Computed properties of GeSc2Sb2Te7 (P-3m1)

This crystal was derived from GeBi2Sb2Te7 (P-3m1; itself made from GeBi4Te7 by substitution) by replacing Bi by Sc.

We optimised the atoms and lattice with plane-wave rev-vdW-DF2 in VASP, keeping the symmetry. We then ran the hybrid HSE06 (VASP) on the result.

Computing times, on virtual CPUs of a shared server
Method | k-points | One run
rev-vdW-DF2 (VASP) | 8×8×1 | 3.2 min on 16 CPUs
HSE06 (VASP) | 5×5×1 | 17 min on 8 CPUs
One run is the wall time to compute the 12-atom cell from scratch, at fixed geometry with those k-points, plus any analysis of its bands, orbitals and charges, which differs between methods.

The HSE06 k-mesh misses a band edge, which was reached by a step of 0.26 eV along the rev-vdW-DF2 bands. Spin-orbit coupling is left out of the properties listed below, though the crystal holds Te.

The crystal is trigonal (P-3m1). Its primitive cell in fractional coordinates:
a, b, c = 4.2, 4.2, 23.979 Å; α, β, γ = 90°, 90°, 120°
Ge 0 0 0
Sb 0.3333 0.6667 0.8424
Sb 0.6667 0.3333 0.1576
Te 0.6667 0.3333 0.9281
Te 0 0 0.5
Te 0 0 0.7694
Te 0 0 0.2306
Te 0.3333 0.6667 0.0719
Te 0.3333 0.6667 0.3594
Te 0.6667 0.3333 0.6406
Sc 0.6667 0.3333 0.4226
Sc 0.3333 0.6667 0.5774

Sc has 6 Te at 2.86 to 3.05 Å; Ge has 6 Te at 2.98 Å; Sb has 6 Te at 2.99 to 3.18 Å.

Band gap (eV): rev-vdW-DF2 gives 0.00, HSE06 gives 0.13
Formation energy (eV/atom): rev-vdW-DF2 gives −0.562
Volume per atom (Å³): rev-vdW-DF2 gives 30.53

It has no band gap in rev-vdW-DF2.